Relaxed structures: La2AuCu4Si3

In La2AuCu4Si3, one Si atom in 9 (5-fold site) was replaced by Al, Ga or Ge. All runs used one cell of 30 atoms, in which the atoms and the lattice relaxed.

La2AuCu4Si3 (C222), relaxed in r2SCAN:
{"group": "C222", "cell": {"a": 5.954, "b": 5.981, "c": 9.922}, "sites": [["Au", "2c", 0, 0.5, 0.5], ["Cu", "2a", 0, 0, 0], ["Cu", "2b", 0, 0.5, 0], ["Cu", "4k", 0.25, 0.25, 0.362], ["La", "4k", 0.25, 0.25, 0.7582], ["Si", "2d", 0, 0, 0.5], ["Si", "4k", 0.25, 0.25, 0.1244]]}

Al substituting for Si (5-fold site) in La2AuCu4Si3 (C222), 1 in 9, relaxed in r2SCAN:
30
Lattice="4.2365 4.2335 0 -4.2485 8.479 0 0 0 9.9119" pbc="T T T"
Cu -0.092 4.422 0.032
Cu -2.126 6.358 0.005
Cu 1.942 6.433 0.033
Cu -0.008 8.475 0
Cu -1.958 10.517 0.033
Cu 0.076 12.528 0.032
Si 2.116 4.235 1.072
Si -2.109 8.465 1.282
Si 2.093 8.485 1.282
La -0.002 2.119 2.315
La -0.021 6.372 2.493
La 0.005 10.578 2.493
Cu 2.116 4.235 3.384
Cu 2.143 8.402 3.679
Cu -2.159 8.548 3.679
Au 2.02 2.267 4.947
Au 2.213 6.204 4.947
Au -2.126 6.358 4.945
Si 0.086 4.17 4.955
Si 4.147 4.301 4.955
Si -0.008 8.475 4.951
Cu 0.043 6.354 6.234
Cu -0.059 10.596 6.234
Cu -0.002 2.119 6.441
La -2.121 8.465 7.428
La 2.105 8.485 7.428
La 2.116 4.235 7.6
Si -0.042 6.396 8.6
Si 0.026 10.554 8.6
Al -0.002 2.119 8.865

Al substituting for Si (5-fold site) in La2AuCu4Si3 (C222), 1 in 9, relaxed in PBEsol:
30
Lattice="4.1806 4.1801 0 -4.2099 8.3896 0 0 0 9.8647" pbc="T T T"
Cu -0.103 4.392 0.035
Cu 1.889 6.366 0.039
Cu -1.928 10.394 0.039
Cu 0.064 12.368 0.035
Si 2.085 4.185 1.053
Si -2.088 8.364 1.277
Si 2.049 8.396 1.277
La -0.005 2.095 2.3
La -0.027 6.298 2.498
La -0.012 10.462 2.498
Cu 2.085 4.185 3.353
Cu 2.103 8.306 3.643
Cu -2.142 8.454 3.643
Au 1.962 2.232 4.923
Si 0.073 4.113 4.93
Si 4.098 4.257 4.93
Au 2.209 6.138 4.923
Au -2.11 6.29 4.924
Si -0.02 8.38 4.926
Cu 0.048 6.273 6.203
Cu -0.087 10.487 6.203
Cu -0.005 2.095 6.471
La -2.11 4.208 7.376
La -2.11 8.372 7.376
La 2.085 4.185 7.558
Si -0.057 6.335 8.543
Si 0.018 10.424 8.543
Al -0.005 2.095 8.863
Cu -2.11 6.29 9.863
Cu -0.02 8.38 9.861

Ga substituting for Si (5-fold site) in La2AuCu4Si3 (C222), 1 in 9, relaxed in r2SCAN:
30
Lattice="4.239 4.2339 0 -4.2413 8.4701 0 0 0 9.9048" pbc="T T T"
Cu -0.088 4.398 0.029
Cu -2.121 6.352 0.011
Cu 1.966 6.43 0.028
Cu -4.154 8.307 0.029
Cu -0.002 8.469 0.006
Cu -1.969 10.509 0.028
Si 2.119 4.234 1.072
Si -2.104 8.461 1.288
Si 2.1 8.478 1.288
La 0 2.117 2.309
La -0.02 6.368 2.474
La 0.016 10.571 2.474
Cu 2.119 4.234 3.365
Cu 2.155 8.393 3.69
Cu -2.158 8.546 3.69
Au 2.068 2.287 4.947
Au 2.17 6.182 4.947
Au -2.121 6.352 4.944
Si 0.1 4.185 4.95
Si 4.138 4.283 4.95
Si -0.002 8.469 4.953
Cu 0.029 6.36 6.258
Cu -0.032 10.578 6.258
Cu 0 2.117 6.364
La -2.119 4.235 7.432
La -2.123 8.469 7.432
La 2.119 4.234 7.616
Si -0.04 6.392 8.613
Si 0.037 10.546 8.613
Ga 0 2.117 8.799

Ga substituting for Si (5-fold site) in La2AuCu4Si3 (C222), 1 in 9, relaxed in PBEsol:
30
Lattice="4.182 4.1799 0 -4.2033 8.3812 0 0 0 9.8542" pbc="T T T"
Cu -0.099 4.365 0.031
Cu -2.105 6.284 0.005
Cu 1.915 6.361 0.032
Cu -4.112 8.203 0.031
Cu -0.014 8.374 0.002
Cu -1.944 10.387 0.032
Si 2.087 4.183 1.054
Si -2.083 8.359 1.282
Si 2.054 8.389 1.282
La -0.004 2.094 2.286
La -0.025 6.292 2.48
La -0.003 10.456 2.48
Cu 2.087 4.183 3.338
Cu 2.114 8.297 3.649
Cu -2.142 8.451 3.649
Au 2 2.248 4.919
Si 0.085 4.123 4.925
Si 4.09 4.244 4.925
Au 2.175 6.119 4.919
Au -2.105 6.284 4.921
Si -0.014 8.374 4.925
Cu 0.037 6.278 6.221
Cu -0.066 10.471 6.221
Cu -0.004 2.094 6.409
La -2.098 4.193 7.379
La -2.112 8.375 7.379
La 2.087 4.183 7.57
Si -0.055 6.33 8.553
Si 0.027 10.418 8.553
Ga -0.004 2.094 8.801

Ge substituting for Si (5-fold site) in La2AuCu4Si3 (C222), 1 in 9, relaxed in r2SCAN:
30
Lattice="4.2399 4.2367 0 -4.2108 8.4443 0 0 0 9.9298" pbc="T T T"
Cu 0.02 4.284 0.024
Cu -2.101 6.336 0.005
Cu 2.073 6.335 0.022
Cu 0.019 8.454 0.003
Cu -2.034 10.573 0.022
Cu 0.019 12.624 0.024
Si -2.099 4.215 1.237
Si 2.125 4.232 1.246
Si -2.102 8.456 1.237
La 0.005 2.114 2.425
La 0.004 6.348 2.396
La 0.034 10.56 2.396
Cu -2.097 4.222 3.6
Cu 2.125 4.232 3.594
Cu -2.104 8.449 3.6
Si 0.008 4.269 4.958
Au -2.101 6.336 4.966
Au 2.052 6.339 4.959
Si 0.019 8.454 4.968
Au -2.014 10.569 4.959
Si 0.031 12.639 4.958
Cu 0.005 2.114 6.19
Cu -0.016 6.352 6.368
Cu 0.055 10.556 6.368
La 2.125 4.232 7.522
La -2.098 8.457 7.527
La 2.136 8.451 7.527
Ge 0.005 2.114 8.658
Si -0.002 6.354 8.699
Si 0.041 10.554 8.699

Ge substituting for Si (5-fold site) in La2AuCu4Si3 (C222), 1 in 9, relaxed in PBEsol:
30
Lattice="4.1887 4.1858 0 -4.1616 8.3446 0 0 0 9.889" pbc="T T T"
Cu 0.021 4.226 0.022
Cu -2.076 6.261 0.005
Cu 2.054 6.258 0.02
Cu 0.018 8.354 0.003
Cu -2.018 10.45 0.02
Cu 0.015 12.481 0.022
Si -2.074 4.164 1.225
Si 2.099 4.181 1.24
Si -2.078 8.357 1.225
La 0.005 2.088 2.426
La 0.004 6.272 2.394
La 0.032 10.435 2.394
Cu -2.074 4.174 3.562
Cu 2.099 4.181 3.566
Cu -2.078 8.347 3.562
Si 0.004 4.216 4.939
Au -2.076 6.261 4.944
Au 2.032 6.27 4.939
Si 0.018 8.354 4.946
Au -1.996 10.438 4.939
Si 0.032 12.491 4.939
Cu 0.005 2.088 6.198
Cu -0.016 6.275 6.358
Cu 0.052 10.432 6.358
La 2.099 4.181 7.48
La -2.072 8.356 7.488
La 2.108 8.351 7.488
Ge 0.005 2.088 8.63
Si -0.002 6.277 8.668
Si 0.038 10.43 8.668
